Relaxed structures: PbS

One point defect at a time was put into PbS: S vacancy; Pb vacancy; F interstitial. The perfect cell has 32 atoms. Its lattice was held, and the atoms relaxed.

A neutral F interstitial in PbS (Fm-3m), 32-atom cell, relaxed in PBEsol (Quantum ESPRESSO):
{"group": "I-43m", "cell": {"a": 11.793}, "sites": [["F", "2a", 0, 0, 0], ["Pb", "8c", 0.1208, 0.1208, 0.8792], ["Pb", "24g", 0.1226, 0.3723, 0.6277], ["S", "8c", 0.1384, 0.1384, 0.1384], ["S", "24g", 0.1223, 0.1223, 0.63]]}
